Relaxed structures: Ni3In7

One point defect at a time was put into Ni3In7: In vacancy (4-fold site); In vacancy (7-fold site); In interstitial. The perfect cell has 40 atoms. Its lattice was held, and the atoms relaxed.

Ni3In7 (Im-3m), relaxed in r2SCAN+rVV10:
{"group": "Im-3m", "cell": {"a": 9.14}, "sites": [["In", "12d", 0, 0.25, 0.5], ["In", "16f", 0.1607, 0.1607, 0.1607], ["Ni", "12e", 0, 0, 0.355]]}

A neutral In vacancy (4-fold site) in Ni3In7 (Im-3m), 40-atom cell, relaxed in r2SCAN:
{"group": "P-4m2", "cell": {"a": 9.187, "c": 9.187}, "sites": [["In", "1a", 0, 0, 0], ["In", "1c", 0.5, 0.5, 0.5], ["In", "1d", 0, 0, 0.5], ["In", "4j", 0, 0.251, 0.7495], ["In", "4k", 0.2604, 0.5, 0.779], ["In", "8l", 0.1589, 0.3398, 0.4159], ["In", "8l", 0.1628, 0.3394, 0.0943], ["Ni", "2g", 0, 0.5, 0.6147], ["Ni", "2g", 0, 0.5, 0.8987], ["Ni", "4j", 0, 0.1445, 0.2499], ["Ni", "4k", 0.3518, 0.5, 0.2593]]}

A neutral In vacancy (4-fold site) in Ni3In7 (Im-3m), 40-atom cell, relaxed in PBEsol:
{"group": "P-4m2", "cell": {"a": 9.128, "c": 9.128}, "sites": [["In", "1a", 0, 0, 0], ["In", "1c", 0.5, 0.5, 0.5], ["In", "1d", 0, 0, 0.5], ["In", "4j", 0, 0.2508, 0.7504], ["In", "4k", 0.2589, 0.5, 0.7742], ["In", "8l", 0.1591, 0.3397, 0.4156], ["In", "8l", 0.1629, 0.3393, 0.0938], ["Ni", "2g", 0, 0.5, 0.6136], ["Ni", "2g", 0, 0.5, 0.8993], ["Ni", "4j", 0, 0.1452, 0.2502], ["Ni", "4k", 0.3519, 0.5, 0.2579]]}

A neutral In vacancy (4-fold site) in Ni3In7 (Im-3m), 40-atom cell, relaxed in r2SCAN+rVV10:
{"group": "P-4m2", "cell": {"a": 9.14, "c": 9.14}, "sites": [["In", "1a", 0, 0, 0], ["In", "1c", 0.5, 0.5, 0.5], ["In", "1d", 0, 0, 0.5], ["In", "4j", 0, 0.2509, 0.7496], ["In", "4k", 0.2601, 0.5, 0.7788], ["In", "8l", 0.159, 0.3398, 0.4159], ["In", "8l", 0.1629, 0.3393, 0.0942], ["Ni", "2g", 0, 0.5, 0.6143], ["Ni", "2g", 0, 0.5, 0.8993], ["Ni", "4j", 0, 0.145, 0.25], ["Ni", "4k", 0.352, 0.5, 0.2585]]}

A neutral In vacancy (7-fold site) in Ni3In7 (Im-3m), 40-atom cell, relaxed in r2SCAN:
{"group": "R3m", "cell": {"a": 12.993, "c": 15.913}, "sites": [["In", "3a", 0, 0, 0.3358], ["In", "3a", 0, 0, 0.6583], ["In", "3a", 0, 0, 0.8407], ["In", "9b", 0.0889, 0.1778, 0.0769], ["In", "9b", 0.1064, 0.2128, 0.5481], ["In", "9b", 0.2137, 0.1068, 0.9494], ["In", "9b", 0.2209, 0.4417, 0.1073], ["In", "18c", 0.0835, 0.4147, 0.9167], ["In", "18c", 0.0873, 0.4172, 0.4139], ["Ni", "9b", 0.1005, 0.5502, 0.0443], ["Ni", "9b", 0.1008, 0.5504, 0.5474], ["Ni", "9b", 0.2072, 0.4144, 0.786], ["Ni", "9b", 0.2161, 0.4322, 0.281]]}

A neutral In vacancy (7-fold site) in Ni3In7 (Im-3m), 40-atom cell, relaxed in PBEsol:
{"group": "R3m", "cell": {"a": 12.909, "c": 15.81}, "sites": [["In", "3a", 0, 0, 0.3309], ["In", "3a", 0, 0, 0.6595], ["In", "3a", 0, 0, 0.8419], ["In", "9b", 0.089, 0.1779, 0.0762], ["In", "9b", 0.1059, 0.2117, 0.5479], ["In", "9b", 0.2154, 0.1077, 0.9495], ["In", "9b", 0.2211, 0.4421, 0.1061], ["In", "18c", 0.0826, 0.4139, 0.9167], ["In", "18c", 0.0877, 0.4176, 0.4145], ["Ni", "9b", 0.1002, 0.5501, 0.0444], ["Ni", "9b", 0.1012, 0.5506, 0.5487], ["Ni", "9b", 0.2074, 0.4147, 0.7861], ["Ni", "9b", 0.2162, 0.4324, 0.2809]]}

A neutral In vacancy (7-fold site) in Ni3In7 (Im-3m), 40-atom cell, relaxed in r2SCAN+rVV10:
{"group": "R3m", "cell": {"a": 12.926, "c": 15.831}, "sites": [["In", "3a", 0, 0, 0.3337], ["In", "3a", 0, 0, 0.6588], ["In", "3a", 0, 0, 0.8412], ["In", "9b", 0.089, 0.1779, 0.0763], ["In", "9b", 0.1062, 0.2124, 0.548], ["In", "9b", 0.2145, 0.1072, 0.9494], ["In", "9b", 0.2209, 0.4419, 0.1068], ["In", "18c", 0.0833, 0.4147, 0.9166], ["In", "18c", 0.0875, 0.4173, 0.4142], ["Ni", "9b", 0.1006, 0.5503, 0.0445], ["Ni", "9b", 0.1009, 0.5505, 0.5482], ["Ni", "9b", 0.2072, 0.4145, 0.786], ["Ni", "9b", 0.2163, 0.4325, 0.2809]]}

A neutral In interstitial in Ni3In7 (Im-3m), 40-atom cell, relaxed in r2SCAN:
41
Lattice="0 9.1872 0 9.1872 0 0 0 0 -9.1872" pbc="T T T"
Ni 5.881 0.11 -9.178
Ni 9.181 3.311 -9.185
In 1.397 1.511 -7.788
In 4.642 4.571 -7.783
In 7.572 1.59 -7.746
In 1.466 7.753 -7.712
In 7.713 7.821 -7.75
Ni 4.827 1.984 -7.285
In 0.001 4.661 -6.911
In 4.506 8.776 -6.899
Ni 9.179 0.091 -5.969
In 2.909 3.011 -5.935
In 3.024 6.163 -5.937
In 6.221 6.242 -5.945
In 6.323 3.153 -5.737
In 2.287 0.07 -4.573
In 6.898 0.067 -4.631
Ni 4.603 1.381 -4.629
In 0.014 2.357 -4.59
Ni 1.347 4.658 -4.588
Ni 7.917 4.711 -4.55
In 0.029 6.993 -4.605
Ni 4.589 7.863 -4.542
Ni 9.18 0.076 -3.272
In 3.136 3.219 -3.115
In 6.08 6.149 -3.081
In 3.095 6.164 -3.063
In 6.083 3.203 -2.965
In 4.635 0.053 -2.392
In 0.041 4.67 -2.332
In 7.746 1.525 -1.481
In 1.456 1.569 -1.537
In 1.443 7.829 -1.483
In 7.699 7.815 -1.494
Ni 4.582 4.722 -1.278
In 4.46 2.278 -0.504
In 4.586 7.081 -0.309
In 2.174 4.725 -0.192
In 7.02 4.715 -0.244
Ni 3.213 0.072 -0.005
Ni 9.182 6.063 -0.008

A neutral In interstitial in Ni3In7 (Im-3m), 40-atom cell, relaxed in PBEsol:
41
Lattice="0 9.1278 0 9.1278 0 0 0 0 -9.1278" pbc="T T T"
Ni 5.844 0.113 -9.117
Ni 9.123 3.288 -9.126
In 1.402 1.501 -7.74
In 7.527 1.585 -7.686
In 4.609 4.539 -7.735
In 1.46 7.701 -7.661
In 7.663 7.774 -7.703
Ni 4.783 1.963 -7.24
In 9.126 4.637 -6.864
In 4.481 8.705 -6.857
Ni 9.12 0.093 -5.935
In 2.882 3.003 -5.898
In 3.004 6.12 -5.897
In 6.185 6.201 -5.91
In 6.275 3.143 -5.707
In 2.272 0.071 -4.553
In 6.851 0.069 -4.599
Ni 4.572 1.37 -4.606
In 0.009 2.344 -4.557
Ni 1.333 4.631 -4.554
In 0.027 6.951 -4.573
Ni 7.864 4.682 -4.515
Ni 4.559 7.809 -4.514
Ni 9.12 0.078 -3.251
In 3.12 3.201 -3.1
In 6.037 6.106 -3.061
In 6.053 3.178 -2.954
In 3.07 6.127 -3.038
In 4.595 0.043 -2.373
In 0.039 4.644 -2.309
In 7.695 1.513 -1.466
In 1.449 1.563 -1.534
In 1.433 7.784 -1.471
In 7.648 7.762 -1.49
Ni 4.554 4.691 -1.282
In 4.444 2.267 -0.514
In 4.56 7.026 -0.288
In 2.165 4.685 -0.182
In 6.97 4.677 -0.231
Ni 3.201 0.076 -0.006
Ni 9.123 6.024 -0.009

A neutral In interstitial in Ni3In7 (Im-3m), 40-atom cell, relaxed in r2SCAN+rVV10:
41
Lattice="0 9.1401 0 9.1401 0 0 0 0 -9.1401" pbc="T T T"
Ni 5.853 0.111 -9.129
Ni 9.135 3.292 -9.136
In 1.4 1.505 -7.747
In 7.539 1.582 -7.702
In 4.618 4.547 -7.746
In 1.46 7.713 -7.67
In 7.673 7.78 -7.708
Ni 4.792 1.966 -7.255
In 9.138 4.638 -6.873
In 4.485 8.72 -6.864
Ni 9.133 0.093 -5.94
In 2.892 3.002 -5.905
In 3.01 6.129 -5.908
In 6.188 6.207 -5.917
In 6.287 3.139 -5.716
In 2.276 0.072 -4.551
In 6.862 0.066 -4.608
Ni 4.58 1.377 -4.607
In 0.011 2.346 -4.564
Ni 1.339 4.637 -4.562
In 0.029 6.959 -4.58
Ni 7.873 4.687 -4.523
Ni 4.566 7.82 -4.516
Ni 9.132 0.077 -3.252
In 3.12 3.204 -3.101
In 6.049 6.117 -3.065
In 6.054 3.184 -2.958
In 3.076 6.133 -3.046
In 4.61 0.049 -2.378
In 0.042 4.648 -2.316
In 7.705 1.519 -1.471
In 1.449 1.563 -1.531
In 1.436 7.791 -1.473
In 7.659 7.775 -1.486
Ni 4.558 4.699 -1.279
In 4.44 2.268 -0.512
In 4.564 7.042 -0.305
In 2.165 4.7 -0.185
In 6.982 4.688 -0.241
Ni 3.2 0.074 -0.003
Ni 9.135 6.033 -0.006
